Relaxed structures: Ca2BiAs

Films of Ca2BiAs with (110) faces were cut to different thicknesses. Each has the bulk's composition, and bare surfaces. Indices refer to the conventional cell of the ordered crystal (P4/mmm). The in-plane lattice was held at the bulk's, and all atoms relaxed.

Ca2BiAs (P4/mmm), relaxed in r2SCAN+SOC:
{"group": "P4/mmm", "cell": {"a": 3.613, "c": 8.339}, "sites": [["As", "1d", 0.5, 0.5, 0.5], ["Bi", "1c", 0.5, 0.5, 0], ["Ca", "2g", 0, 0, 0.2938]]}

The (110) surface of Ca2BiAs (P4/mmm), 5.0 Å film, relaxed in r2SCAN:
8
Lattice="8.415 0 0 0 5.0708 0 0 0 15.5058" pbc="T T F"
As 4.207 0 6.278
Ca 2.601 2.535 6.516
Ca 5.814 2.535 6.516
Bi 0 0 6.886
Bi 0 2.535 8.619
Ca 2.601 0 8.99
Ca 5.814 0 8.99
As 4.207 2.535 9.228

The (110) surface of Ca2BiAs (P4/mmm), 5.0 Å film, relaxed in PBEsol:
8
Lattice="8.3371 0 0 0 5.0117 0 0 0 15.5058" pbc="T T F"
As 4.169 0 6.303
Ca 2.569 2.506 6.519
Ca 5.768 2.506 6.519
Bi 0 0 6.881
Bi 0 2.506 8.625
Ca 2.569 0 8.987
Ca 5.768 0 8.987
As 4.169 2.506 9.203

The (110) surface of Ca2BiAs (P4/mmm), 5.0 Å film, relaxed in r2SCAN+SOC:
8
Lattice="8.3394 0 0 0 5.1089 0 0 0 15.5058" pbc="T T F"
As 4.17 0 6.288
Ca 2.572 2.554 6.522
Ca 5.767 2.554 6.522
Bi 0 0 6.868
Bi 0 2.554 8.638
Ca 2.572 0 8.984
Ca 5.767 0 8.984
As 4.17 2.554 9.218

The (110) surface of Ca2BiAs (P4/mmm), 7.5 Å film, relaxed in r2SCAN:
12
Lattice="8.415 0 0 0 5.0708 0 0 0 18.0115" pbc="T T F"
As 4.207 0 6.234
Ca 2.5 2.535 6.434
Ca 5.915 2.535 6.434
Bi 0 0 6.697
Ca 2.534 0 9.006
Ca 5.881 0 9.006
Bi 0 2.535 9.006
As 4.207 2.535 9.006
Bi 0 0 11.314
Ca 2.5 2.535 11.578
Ca 5.915 2.535 11.578
As 4.207 0 11.778

The (110) surface of Ca2BiAs (P4/mmm), 7.5 Å film, relaxed in PBEsol:
12
Lattice="8.3371 0 0 0 5.0117 0 0 0 18.0115" pbc="T T F"
As 4.169 0 6.29
Ca 2.465 2.506 6.451
Ca 5.872 2.506 6.451
Bi 0 0 6.723
Ca 2.5 0 9.006
Ca 5.837 0 9.006
Bi 0 2.506 9.006
As 4.169 2.506 9.006
Bi 0 0 11.288
Ca 2.465 2.506 11.56
Ca 5.872 2.506 11.56
As 4.169 0 11.721

The (110) surface of Ca2BiAs (P4/mmm), 7.5 Å film, relaxed in r2SCAN+SOC:
12
Lattice="8.3394 0 0 0 5.1089 0 0 0 18.0115" pbc="T T F"
As 4.17 0 6.23
Ca 2.483 2.554 6.439
Ca 5.857 2.554 6.439
Bi 0 0 6.651
Ca 2.521 0 9.006
Ca 5.818 0 9.006
Bi 0 2.554 9.006
As 4.17 2.554 9.006
Bi 0 0 11.361
Ca 2.483 2.554 11.572
Ca 5.857 2.554 11.572
As 4.17 0 11.781

The (110) surface of Ca2BiAs (P4/mmm), 10.0 Å film, relaxed in r2SCAN:
16
Lattice="8.415 0 0 0 5.0708 0 0 0 20.5173" pbc="T T F"
As 4.207 0 6.205
Ca 2.46 2.535 6.399
Ca 5.955 2.535 6.399
Bi 0 0 6.699
As 4.207 2.535 8.921
Ca 2.529 0 8.979
Ca 5.886 0 8.979
Bi 0 2.535 9.076
Bi 0 0 11.441
Ca 2.529 2.535 11.538
Ca 5.886 2.535 11.538
As 4.207 0 11.596
Bi 0 2.535 13.818
Ca 2.46 0 14.118
Ca 5.955 0 14.118
As 4.207 2.535 14.313

The (110) surface of Ca2BiAs (P4/mmm), 10.0 Å film, relaxed in PBEsol:
16
Lattice="8.3371 0 0 0 5.0117 0 0 0 20.5173" pbc="T T F"
As 4.169 0 6.291
Ca 2.422 2.506 6.436
Ca 5.916 2.506 6.436
Bi 0 0 6.741
As 4.169 2.506 8.937
Ca 2.488 0 8.998
Ca 5.849 0 8.998
Bi 0 2.506 9.074
Bi 0 0 11.443
Ca 2.488 2.506 11.519
Ca 5.849 2.506 11.519
As 4.169 0 11.58
Bi 0 2.506 13.777
Ca 2.422 0 14.081
Ca 5.916 0 14.081
As 4.169 2.506 14.226

The (110) surface of Ca2BiAs (P4/mmm), 10.0 Å film, relaxed in r2SCAN+SOC:
16
Lattice="8.3394 0 0 0 5.1089 0 0 0 20.5173" pbc="T T F"
As 4.17 0 6.187
Ca 2.457 2.554 6.398
Ca 5.882 2.554 6.398
Bi 0 0 6.624
As 4.17 2.554 8.915
Ca 2.513 0 8.972
Ca 5.826 0 8.972
Bi 0 2.554 9.075
Bi 0 0 11.442
Ca 2.513 2.554 11.545
Ca 5.826 2.554 11.545
As 4.17 0 11.603
Bi 0 2.554 13.894
Ca 2.457 0 14.119
Ca 5.882 0 14.119
As 4.17 2.554 14.33

The (110) surface of Ca2BiAs (P4/mmm), 12.5 Å film, relaxed in r2SCAN:
20
Lattice="8.415 0 0 0 5.0708 0 0 0 23.023" pbc="T T F"
As 4.207 0 6.22
Ca 2.51 2.535 6.407
Ca 5.905 2.535 6.407
Bi 0 0 6.805
Bi 0 2.535 8.913
Ca 2.539 0 8.961
Ca 5.876 0 8.961
As 4.207 2.535 8.958
Bi 0 0 11.512
As 4.207 0 11.512
Ca 2.459 2.535 11.512
Ca 5.956 2.535 11.512
Ca 2.539 0 14.062
Ca 5.876 0 14.062
Bi 0 2.535 14.11
As 4.207 2.535 14.065
Bi 0 0 16.218
Ca 2.51 2.535 16.616
Ca 5.905 2.535 16.616
As 4.207 0 16.803

The (110) surface of Ca2BiAs (P4/mmm), 12.5 Å film, relaxed in PBEsol:
20
Lattice="8.3371 0 0 0 5.0117 0 0 0 23.023" pbc="T T F"
As 4.169 0 6.322
Ca 2.47 2.506 6.459
Ca 5.867 2.506 6.459
Bi 0 0 6.851
Ca 2.5 0 8.994
Ca 5.837 0 8.994
Bi 0 2.506 8.958
As 4.169 2.506 8.996
Bi 0 0 11.512
As 4.169 0 11.512
Ca 2.42 2.506 11.512
Ca 5.917 2.506 11.512
Ca 2.5 0 14.029
Ca 5.837 0 14.029
As 4.169 2.506 14.028
Bi 0 2.506 14.065
Bi 0 0 16.172
Ca 2.47 2.506 16.564
Ca 5.867 2.506 16.564
As 4.169 0 16.701

The (110) surface of Ca2BiAs (P4/mmm), 12.5 Å film, relaxed in r2SCAN+SOC:
20
Lattice="8.3394 0 0 0 5.1089 0 0 0 23.023" pbc="T T F"
As 4.17 0 6.189
Ca 2.49 2.554 6.393
Ca 5.849 2.554 6.393
Bi 0 0 6.723
Bi 0 2.554 8.896
As 4.17 2.554 8.925
Ca 2.509 0 8.955
Ca 5.83 0 8.955
Bi 0 0 11.512
As 4.17 0 11.512
Ca 2.464 2.554 11.512
Ca 5.875 2.554 11.512
Ca 2.509 0 14.068
Ca 5.83 0 14.068
Bi 0 2.554 14.127
As 4.17 2.554 14.098
Bi 0 0 16.3
Ca 2.49 2.554 16.63
Ca 5.849 2.554 16.63
As 4.17 0 16.834
